Trigonal Al2Ga3N3P2 from first principles

Al2Ga3N3P2 was derived from In2Ga3N3As2 (R3m; itself made from GaN by substitution) by replacing In by Al, then replacing As by P.

Method
VASP relaxed the cell in rev-vdW-DF2, with PBE PAW potentials (N, Al, P, Ga_d), a 520 eV cutoff, Gaussian smearing of 0.1 eV.

Computing times, on virtual CPUs of a shared server
Method | k-points | One run
rev-vdW-DF2 (VASP) | 12×12×12 | 2.4 min on 12 CPUs
One run is the wall time to compute the 10-atom cell from scratch, at fixed geometry with those k-points, plus any analysis of its bands, orbitals and charges, which differs between methods.

The cell's proportions changed by 50% as it relaxed. The density of states is a broadened average over interpolated bands, and can be 20% or more from the value at the Fermi level itself. In a related crystal, the density of states at E_F still moved on a denser k-mesh. The formation energy's elemental references include orthorhombic P.

Properties
Method | Formation energy (eV/atom) | Volume per atom (Å³) | Density of states at E_F (states/eV per atom)
rev-vdW-DF2 | −0.444 | 14.79 | 0.08

It has no band gap in rev-vdW-DF2, and the states at the Fermi level are mainly P p.

Structure
The crystal is trigonal (R3m). Its primitive cell in POSCAR format:
Al2Ga3N3P2
1.0
-3.4538 0 0
1.7269 -2.9911 0
1.7269 0.997 14.3189
N Ga P Al
3 3 2 2
Direct
0.4984 0.2492 0.7476
0.8912 0.4456 0.3368
0.1058 0.0529 0.1588
0.1933 0.5967 0.79
0.5855 0.7927 0.3782
0.8003 0.4002 0.2005
0.3022 0.6511 0.9534
0.6947 0.8473 0.542
0.0179 0.009 0.0269
0.4105 0.2053 0.6158